Relaxed structures: NaOH

In NaOH, every Na atom was replaced by Li or K. Each began in the structure of NaOH, and the atoms and the lattice relaxed within its symmetry.

NaOH (R3m), relaxed in BLYP (VASP):
{"group": "R3m", "cell": {"a": 3.827, "c": 7.824}, "sites": [["H", "3a", 0, 0, 0.603], ["Na", "3a", 0, 0, 0.0316], ["O", "3a", 0, 0, 0.4787]]}

NaOH (R3m), relaxed in r2SCAN (VASP):
{"group": "R3m", "cell": {"a": 3.691, "c": 7.399}, "sites": [["H", "3a", 0, 0, 0.6166], ["Na", "3a", 0, 0, 0.0104], ["O", "3a", 0, 0, 0.4862]]}

LiOH (R3m), relaxed in BLYP (VASP):
{"group": "R3m", "cell": {"a": 3.474, "c": 6.977}, "sites": [["H", "3a", 0, 0, 0.5585], ["Li", "3a", 0, 0, 0.1363], ["O", "3a", 0, 0, 0.4184]]}

LiOH (R3m), relaxed in r2SCAN (VASP):
{"group": "R3m", "cell": {"a": 3.405, "c": 6.803}, "sites": [["H", "3a", 0, 0, 0.5612], ["Li", "3a", 0, 0, 0.1335], ["O", "3a", 0, 0, 0.4185]]}

KOH (R3m), unstable to distortion according to a learned potential, relaxed in PBEsol (ABINIT) (doubtful):
{"group": "R3m", "cell": {"a": 4.242, "c": 8.429}, "sites": [["H", "3a", 0, 0, 0.6043], ["K", "3a", 0, 0, 0.0194], ["O", "3a", 0, 0, 0.4895]]}

KOH (R3m), unstable to distortion according to a learned potential, relaxed in BLYP (VASP):
{"group": "R3m", "cell": {"a": 4.348, "c": 9.122}, "sites": [["H", "3a", 0, 0, 0.5961], ["K", "3a", 0, 0, 0.0275], ["O", "3a", 0, 0, 0.4896]]}

KOH (R3m), unstable to distortion according to a learned potential, relaxed in r2SCAN (VASP):
{"group": "R3m", "cell": {"a": 4.27, "c": 8.37}, "sites": [["H", "3a", 0, 0, 0.6063], ["K", "3a", 0, 0, 0.0158], ["O", "3a", 0, 0, 0.4911]]}
